Relaxed structures: U3RuRh2Sn3

Biaxial strain was applied to U3RuRh2Sn3 in the (0001) plane. Positive strain is tensile. The atoms and the rest of the lattice relaxed, so that the only stress is the imposed one.

U3RuRh2Sn3 (P-6), spin-polarized, relaxed in BEEF-vdW (VASP):
{"group": "P-6", "cell": {"a": 7.431, "c": 4.049}, "sites": [["Rh", "1b", 0, 0, 0.5], ["Rh", "1c", "1/3", "2/3", 0], ["Ru", "1e", "2/3", "1/3", 0], ["Sn", "3j", 0.0002, 0.7488, 0], ["U", "3k", 0.4244, 0.0065, 0.5]]}

U3RuRh2Sn3 (P-6), +0.5% biaxial strain in the (0001) plane, spin-polarized, relaxed in PBEsol (VASP):
{"group": "P-6", "cell": {"a": 7.265, "c": 3.965}, "sites": [["Rh", "1b", 0, 0, 0.5], ["Rh", "1c", "1/3", "2/3", 0], ["Ru", "1e", "2/3", "1/3", 0], ["Sn", "3j", 0.002, 0.7482, 0], ["U", "3k", 0.4216, 0.0074, 0.5]]}

U3RuRh2Sn3 (P-6), +0.5% biaxial strain in the (0001) plane, spin-polarized, relaxed in BEEF-vdW (VASP):
{"group": "P-6", "cell": {"a": 7.468, "c": 4.027}, "sites": [["Rh", "1b", 0, 0, 0.5], ["Rh", "1c", "1/3", "2/3", 0], ["Ru", "1e", "2/3", "1/3", 0], ["Sn", "3j", 0.0001, 0.7484, 0], ["U", "3k", 0.424, 0.0065, 0.5]]}

U3RuRh2Sn3 (P-6), +0.5% biaxial strain in the (0001) plane, spin-polarized, relaxed in r2SCAN (our DFT code):
{"group": "P-6", "cell": {"a": 7.429, "c": 4.002}, "sites": [["Rh", "1b", 0, 0, 0.5], ["Rh", "1c", "1/3", "2/3", 0], ["Ru", "1e", "2/3", "1/3", 0], ["Sn", "3j", 0.2495, 0.2489, 0], ["U", "3k", 0.4268, 0.0051, 0.5]]}

U3RuRh2Sn3 (P-6), +1% biaxial strain in the (0001) plane, spin-polarized, relaxed in PBEsol (VASP):
{"group": "P-6", "cell": {"a": 7.301, "c": 3.941}, "sites": [["Rh", "1b", 0, 0, 0.5], ["Rh", "1c", "1/3", "2/3", 0], ["Ru", "1e", "2/3", "1/3", 0], ["Sn", "3j", 0.0018, 0.7479, 0], ["U", "3k", 0.421, 0.0072, 0.5]]}

U3RuRh2Sn3 (P-6), +1% biaxial strain in the (0001) plane, spin-polarized, relaxed in BEEF-vdW (VASP):
{"group": "P-6", "cell": {"a": 7.505, "c": 4.005}, "sites": [["Rh", "1b", 0, 0, 0.5], ["Rh", "1c", "1/3", "2/3", 0], ["Ru", "1e", "2/3", "1/3", 0], ["Sn", "3j", 0, 0.7481, 0], ["U", "3k", 0.4235, 0.0065, 0.5]]}

U3RuRh2Sn3 (P-6), +1% biaxial strain in the (0001) plane, spin-polarized, relaxed in r2SCAN (our DFT code) (doubtful):
{"group": "P-6", "cell": {"a": 7.466, "c": 3.982}, "sites": [["Rh", "1b", 0, 0, 0.5], ["Rh", "1c", "1/3", "2/3", 0], ["Ru", "1e", "2/3", "1/3", 0], ["Sn", "3j", 0.2498, 0.2491, 0], ["U", "3k", 0.4264, 0.0051, 0.5]]}

U3RuRh2Sn3 (P-6), +1.5% biaxial strain in the (0001) plane, spin-polarized, relaxed in PBEsol (VASP):
{"group": "P-6", "cell": {"a": 7.337, "c": 3.917}, "sites": [["Rh", "1b", 0, 0, 0.5], ["Rh", "1c", "1/3", "2/3", 0], ["Ru", "1e", "2/3", "1/3", 0], ["Sn", "3j", 0.0017, 0.7476, 0], ["U", "3k", 0.4205, 0.007, 0.5]]}

U3RuRh2Sn3 (P-6), +1.5% biaxial strain in the (0001) plane, spin-polarized, relaxed in BEEF-vdW (VASP):
{"group": "P-6", "cell": {"a": 7.542, "c": 3.983}, "sites": [["Rh", "1b", 0, 0, 0.5], ["Rh", "1c", "1/3", "2/3", 0], ["Ru", "1e", "2/3", "1/3", 0], ["Sn", "3j", 0.2522, 0.2522, 0], ["U", "3k", 0.4231, 0.0065, 0.5]]}

U3RuRh2Sn3 (P-6), +1.5% biaxial strain in the (0001) plane, spin-polarized, relaxed in r2SCAN (our DFT code) (doubtful):
{"group": "P-6", "cell": {"a": 7.503, "c": 3.961}, "sites": [["Rh", "1b", 0, 0, 0.5], ["Rh", "1c", "1/3", "2/3", 0], ["Ru", "1e", "2/3", "1/3", 0], ["Sn", "3j", 0.25, 0.2493, 0], ["U", "3k", 0.4261, 0.0052, 0.5]]}

U3RuRh2Sn3 (P-6), +1.5% biaxial strain in the (0001) plane, other dimensions held, spin-polarized, relaxed in PBEsol (VASP):
{"group": "P-6", "cell": {"a": 7.337, "c": 3.989}, "sites": [["Rh", "1b", 0, 0, 0.5], ["Rh", "1c", "1/3", "2/3", 0], ["Ru", "1e", "2/3", "1/3", 0], ["Sn", "3j", 0.002, 0.7481, 0], ["U", "3k", 0.4219, 0.008, 0.5]]}

U3RuRh2Sn3 (P-6), +1.5% biaxial strain in the (0001) plane, other dimensions held, spin-polarized, relaxed in BEEF-vdW (VASP):
{"group": "P-6", "cell": {"a": 7.542, "c": 4.049}, "sites": [["Rh", "1b", 0, 0, 0.5], ["Rh", "1c", "1/3", "2/3", 0], ["Ru", "1e", "2/3", "1/3", 0], ["Sn", "3j", 0.2517, 0.2516, 0], ["U", "3k", 0.4243, 0.007, 0.5]]}

U3RuRh2Sn3 (P-6), +1.5% biaxial strain in the (0001) plane, other dimensions held, spin-polarized, relaxed in r2SCAN (our DFT code) (doubtful):
{"group": "P-6", "cell": {"a": 7.503, "c": 4.024}, "sites": [["Rh", "1b", 0, 0, 0.5], ["Rh", "1c", "1/3", "2/3", 0], ["Ru", "1e", "2/3", "1/3", 0], ["Sn", "3j", 0.2495, 0.2488, 0], ["U", "3k", 0.4273, 0.0057, 0.5]]}
